Hexagonal ReBC from first principles

ReBC was derived from OsBC (P63mc; itself made from ReB2 by substitution) by replacing Os by Re.

How was it computed?
Structure relaxed by PBE in the program GPAW. Relaxed separately: the machine-learned potential PET-OMat-S.

Computing times, on virtual CPUs of a shared server
Method | k-points | One run
PBE (GPAW) | 16×16×5 | 58 s on 2 CPUs
LAK (VASP) | 16×16×5 | not given
PET-OMat-S | n/a | under 1 s on 1 CPU
One run is the wall time to compute the 6-atom cell from scratch, at fixed geometry with those k-points, plus any analysis of its bands, orbitals and charges, which differs between methods.

The density of states is a broadened average over interpolated bands, and can be 20% or more from the value at the Fermi level itself. The formation energy's elemental references include diamond-cubic C.

Where are the atoms?
The crystal is hexagonal (P63mc). Its primitive cell in JSON:
{"lattice_angstrom": [[2.8163, 0.0, 0.0], [-1.4082, 2.439, 0.0], [0.0, 0.0, 7.6185]], "species": ["B", "B", "C", "C", "Re", "Re"], "fractional": [[0.6667, 0.3333, 0.0388], [0.3333, 0.6667, 0.5388], [0.6667, 0.3333, 0.4621], [0.3333, 0.6667, 0.9621], [0.6667, 0.3333, 0.7491], [0.3333, 0.6667, 0.2491]]}

What is known of its stability?
At 0 K, PET-OMat-S finds no imaginary vibration in a supercell of 24 atoms. In PBE it is unstable against its elements.

What does the calculation predict?
Property | Method and value
Formation energy (eV/atom) | PBE gives 0.183, PET-OMat-S gives 0.206
Volume per atom (Å³) | PBE gives 8.72, PET-OMat-S gives 8.75
Bulk modulus (GPa) | PET-OMat-S gives 365
Density of states at E_F (states/eV per atom) | PBE gives 0.25

It has no band gap in PBE, and the states at the Fermi level are mainly Re d.